Relaxed structures: TiNb2

In TiNb2, one Ti atom in 9 was replaced by Zr, Hf or Ta. All runs used one cell of 27 atoms, in which the atoms and the lattice relaxed.

TiNb2 (I4/mmm), relaxed in BEEF-vdW (VASP):
{"group": "I4/mmm", "cell": {"a": 3.311, "c": 9.739}, "sites": [["Nb", "4e", 0, 0, 0.3293], ["Ti", "2a", 0, 0, 0]]}

TiNb2 (I4/mmm), relaxed in HSE06 (our DFT code):
{"group": "I4/mmm", "cell": {"a": 3.317, "c": 9.6}, "sites": [["Nb", "4e", 0, 0, 0.3262], ["Ti", "2a", 0, 0, 0]]}

Zr substituting for Ti in TiNb2 (I4/mmm), 1 in 9, relaxed in r2SCAN (our DFT code):
{"group": "I4/mmm", "cell": {"a": 9.962, "c": 9.758}, "sites": [["Nb", "4e", 0, 0, 0.3389], ["Nb", "16m", 0.1689, 0.1689, 0.1788], ["Nb", "16n", 0, 0.3342, 0.3298], ["Ti", "8h", 0.1693, 0.1693, 0.5], ["Ti", "8i", 0, 0.3356, 0], ["Zr", "2a", 0, 0, 0]]}

Zr substituting for Ti in TiNb2 (I4/mmm), 1 in 9, relaxed in PBEsol (our DFT code):
{"group": "I4/mmm", "cell": {"a": 9.826, "c": 9.709}, "sites": [["Nb", "4e", 0, 0, 0.336], ["Nb", "16m", 0.1693, 0.1693, 0.1762], ["Nb", "16n", 0, 0.3336, 0.3301], ["Ti", "8h", 0.167, 0.167, 0.5], ["Ti", "8i", 0, 0.3365, 0], ["Zr", "2a", 0, 0, 0]]}

Zr substituting for Ti in TiNb2 (I4/mmm), 1 in 9, relaxed in BEEF-vdW (VASP):
{"group": "I4/mmm", "cell": {"a": 9.966, "c": 9.802}, "sites": [["Nb", "4e", 0, 0, 0.3371], ["Nb", "16m", 0.1691, 0.1691, 0.1765], ["Nb", "16n", 0, 0.334, 0.3309], ["Ti", "8h", 0.168, 0.168, 0.5], ["Ti", "8i", 0, 0.3351, 0], ["Zr", "2a", 0, 0, 0]]}

Hf substituting for Ti in TiNb2 (I4/mmm), 1 in 9, relaxed in r2SCAN (our DFT code):
{"group": "I4/mmm", "cell": {"a": 9.95, "c": 9.761}, "sites": [["Hf", "2a", 0, 0, 0], ["Nb", "4e", 0, 0, 0.3334], ["Nb", "16m", 0.1694, 0.1694, 0.1775], ["Nb", "16n", 0, 0.3337, 0.33], ["Ti", "8h", 0.1662, 0.1662, 0.5], ["Ti", "8i", 0, 0.335, 0]]}

Hf substituting for Ti in TiNb2 (I4/mmm), 1 in 9, relaxed in PBEsol (our DFT code):
{"group": "I4/mmm", "cell": {"a": 9.824, "c": 9.701}, "sites": [["Hf", "2a", 0, 0, 0], ["Nb", "4e", 0, 0, 0.3335], ["Nb", "16m", 0.1693, 0.1693, 0.1759], ["Nb", "16n", 0, 0.3338, 0.3305], ["Ti", "8h", 0.1661, 0.1661, 0.5], ["Ti", "8i", 0, 0.335, 0]]}

Hf substituting for Ti in TiNb2 (I4/mmm), 1 in 9, relaxed in BEEF-vdW (VASP):
{"group": "I4/mmm", "cell": {"a": 9.96, "c": 9.799}, "sites": [["Hf", "2a", 0, 0, 0], ["Nb", "4e", 0, 0, 0.3337], ["Nb", "16m", 0.1694, 0.1694, 0.1758], ["Nb", "16n", 0, 0.334, 0.3313], ["Ti", "8h", 0.1663, 0.1663, 0.5], ["Ti", "8i", 0, 0.3338, 0]]}

Hf substituting for Ti in TiNb2 (I4/mmm), 1 in 9, relaxed in HSE06 (our DFT code):
{"group": "I4/mmm", "cell": {"a": 9.954, "c": 9.714}, "sites": [["Hf", "2a", 0, 0, 0], ["Nb", "4e", 0, 0, 0.3348], ["Nb", "16m", 0.1702, 0.1702, 0.1811], ["Nb", "16n", 0, 0.3331, 0.3293], ["Ti", "8h", 0.1655, 0.1655, 0.5], ["Ti", "8i", 0, 0.3369, 0]]}

Ta substituting for Ti in TiNb2 (I4/mmm), 1 in 9, relaxed in r2SCAN (our DFT code):
{"group": "I4/mmm", "cell": {"a": 9.915, "c": 9.739}, "sites": [["Nb", "4e", 0, 0, 0.3313], ["Nb", "16m", 0.1661, 0.1661, 0.1711], ["Nb", "16n", 0, 0.3334, 0.3276], ["Ta", "2a", 0, 0, 0], ["Ti", "8h", 0.1667, 0.1667, 0.5], ["Ti", "8i", 0, 0.3335, 0]]}

Ta substituting for Ti in TiNb2 (I4/mmm), 1 in 9, relaxed in PBEsol (our DFT code):
{"group": "I4/mmm", "cell": {"a": 9.793, "c": 9.679}, "sites": [["Nb", "4e", 0, 0, 0.3316], ["Nb", "16m", 0.1664, 0.1664, 0.1705], ["Nb", "16n", 0, 0.3333, 0.3286], ["Ta", "2a", 0, 0, 0], ["Ti", "8h", 0.1667, 0.1667, 0.5], ["Ti", "8i", 0, 0.3342, 0]]}

Ta substituting for Ti in TiNb2 (I4/mmm), 1 in 9, relaxed in BEEF-vdW (VASP):
{"group": "I4/mmm", "cell": {"a": 9.924, "c": 9.785}, "sites": [["Nb", "4e", 0, 0, 0.3318], ["Nb", "16m", 0.1665, 0.1665, 0.1705], ["Nb", "16n", 0, 0.3335, 0.3294], ["Ta", "2a", 0, 0, 0], ["Ti", "8h", 0.1666, 0.1666, 0.5], ["Ti", "8i", 0, 0.3336, 0]]}

Ta substituting for Ti in TiNb2 (I4/mmm), 1 in 9, relaxed in HSE06 (our DFT code):
{"group": "I4/mmm", "cell": {"a": 9.908, "c": 9.693}, "sites": [["Nb", "4e", 0, 0, 0.3332], ["Nb", "16m", 0.1657, 0.1657, 0.1721], ["Nb", "16n", 0, 0.3332, 0.3244], ["Ta", "2a", 0, 0, 0], ["Ti", "8h", 0.1678, 0.1678, 0.5], ["Ti", "8i", 0, 0.3336, 0]]}
